Relaxed structures: Ti6GaBSb

Hydrostatic pressure was applied to Ti6GaBSb. The atoms and the lattice relaxed at each pressure.

Ti6GaBSb (P-6), relaxed in r2SCAN (VASP):
{"group": "P-6", "cell": {"a": 6.98, "c": 3.403}, "sites": [["B", "1a", 0, 0, 0], ["Ga", "1d", "1/3", "2/3", 0.5], ["Sb", "1f", "2/3", "1/3", 0.5], ["Ti", "3j", 0.0092, 0.6195, 0], ["Ti", "3k", 0.0059, 0.2321, 0.5]]}

Ti6GaBSb (P-6), relaxed in LDA (CP2K):
{"group": "P-6", "cell": {"a": 6.852, "c": 3.354}, "sites": [["B", "1a", 0, 0, 0], ["Ga", "1d", "1/3", "2/3", 0.5], ["Sb", "1f", "2/3", "1/3", 0.5], ["Ti", "3j", 0.0095, 0.6231, 0], ["Ti", "3k", 0.0067, 0.2324, 0.5]]}

Ti6GaBSb (P-6), at 4 GPa, relaxed in PBE (VASP):
{"group": "P-6", "cell": {"a": 6.939, "c": 3.373}, "sites": [["B", "1a", 0, 0, 0], ["Ga", "1d", "1/3", "2/3", 0.5], ["Sb", "1f", "2/3", "1/3", 0.5], ["Ti", "3j", 0.0087, 0.6214, 0], ["Ti", "3k", 0.006, 0.2325, 0.5]]}

Ti6GaBSb (P-6), at 4 GPa, relaxed in r2SCAN (VASP):
{"group": "P-6", "cell": {"a": 6.921, "c": 3.367}, "sites": [["B", "1a", 0, 0, 0], ["Ga", "1d", "1/3", "2/3", 0.5], ["Sb", "1f", "2/3", "1/3", 0.5], ["Ti", "3j", 0.0094, 0.6188, 0], ["Ti", "3k", 0.0062, 0.2332, 0.5]]}

Ti6GaBSb (P-6), at 4 GPa, relaxed in LDA (CP2K):
{"group": "P-6", "cell": {"a": 6.798, "c": 3.321}, "sites": [["B", "1a", 0, 0, 0], ["Ga", "1d", "1/3", "2/3", 0.5], ["Sb", "1f", "2/3", "1/3", 0.5], ["Ti", "3j", 0.0097, 0.6223, 0], ["Ti", "3k", 0.007, 0.2335, 0.5]]}

Ti6GaBSb (P-6), at 8 GPa, relaxed in PBE (VASP):
{"group": "P-6", "cell": {"a": 6.883, "c": 3.339}, "sites": [["B", "1a", 0, 0, 0], ["Ga", "1d", "1/3", "2/3", 0.5], ["Sb", "1f", "2/3", "1/3", 0.5], ["Ti", "3j", 0.009, 0.6207, 0], ["Ti", "3k", 0.0062, 0.2335, 0.5]]}

Ti6GaBSb (P-6), at 8 GPa, relaxed in r2SCAN (VASP):
{"group": "P-6", "cell": {"a": 6.869, "c": 3.335}, "sites": [["B", "1a", 0, 0, 0], ["Ga", "1d", "1/3", "2/3", 0.5], ["Sb", "1f", "2/3", "1/3", 0.5], ["Ti", "3j", 0.0096, 0.6183, 0], ["Ti", "3k", 0.0064, 0.2341, 0.5]]}

Ti6GaBSb (P-6), at 8 GPa, relaxed in LDA (CP2K):
{"group": "P-6", "cell": {"a": 6.75, "c": 3.292}, "sites": [["B", "1a", 0, 0, 0], ["Ga", "1d", "1/3", "2/3", 0.5], ["Sb", "1f", "2/3", "1/3", 0.5], ["Ti", "3j", 0.0099, 0.6217, 0], ["Ti", "3k", 0.0073, 0.2345, 0.5]]}

Ti6GaBSb (P-6), at 12 GPa, relaxed in PBE (VASP):
{"group": "P-6", "cell": {"a": 6.833, "c": 3.309}, "sites": [["B", "1a", 0, 0, 0], ["Ga", "1d", "1/3", "2/3", 0.5], ["Sb", "1f", "2/3", "1/3", 0.5], ["Ti", "3j", 0.0092, 0.6202, 0], ["Ti", "3k", 0.0064, 0.2344, 0.5]]}

Ti6GaBSb (P-6), at 12 GPa, relaxed in r2SCAN (VASP):
{"group": "P-6", "cell": {"a": 6.821, "c": 3.306}, "sites": [["B", "1a", 0, 0, 0], ["Ga", "1d", "1/3", "2/3", 0.5], ["Sb", "1f", "2/3", "1/3", 0.5], ["Ti", "3j", 0.0097, 0.6179, 0], ["Ti", "3k", 0.0066, 0.2349, 0.5]]}

Ti6GaBSb (P-6), at 12 GPa, relaxed in LDA (CP2K):
{"group": "P-6", "cell": {"a": 6.707, "c": 3.265}, "sites": [["B", "1a", 0, 0, 0], ["Ga", "1d", "1/3", "2/3", 0.5], ["Sb", "1f", "2/3", "1/3", 0.5], ["Ti", "3j", 0.0101, 0.6213, 0], ["Ti", "3k", 0.0075, 0.2352, 0.5]]}

Ti6GaBSb (P-6), at 16 GPa, relaxed in PBE (VASP):
{"group": "P-6", "cell": {"a": 6.787, "c": 3.282}, "sites": [["B", "1a", 0, 0, 0], ["Ga", "1d", "1/3", "2/3", 0.5], ["Sb", "1f", "2/3", "1/3", 0.5], ["Ti", "3j", 0.0093, 0.6198, 0], ["Ti", "3k", 0.0066, 0.2352, 0.5]]}

Ti6GaBSb (P-6), at 16 GPa, relaxed in r2SCAN (VASP):
{"group": "P-6", "cell": {"a": 6.778, "c": 3.28}, "sites": [["B", "1a", 0, 0, 0], ["Ga", "1d", "1/3", "2/3", 0.5], ["Sb", "1f", "2/3", "1/3", 0.5], ["Ti", "3j", 0.0099, 0.6177, 0], ["Ti", "3k", 0.0068, 0.2356, 0.5]]}

Ti6GaBSb (P-6), at 16 GPa, relaxed in LDA (CP2K):
{"group": "P-6", "cell": {"a": 6.666, "c": 3.241}, "sites": [["B", "1a", 0, 0, 0], ["Ga", "1d", "1/3", "2/3", 0.5], ["Sb", "1f", "2/3", "1/3", 0.5], ["Ti", "3j", 0.0102, 0.621, 0], ["Ti", "3k", 0.0077, 0.2359, 0.5]]}
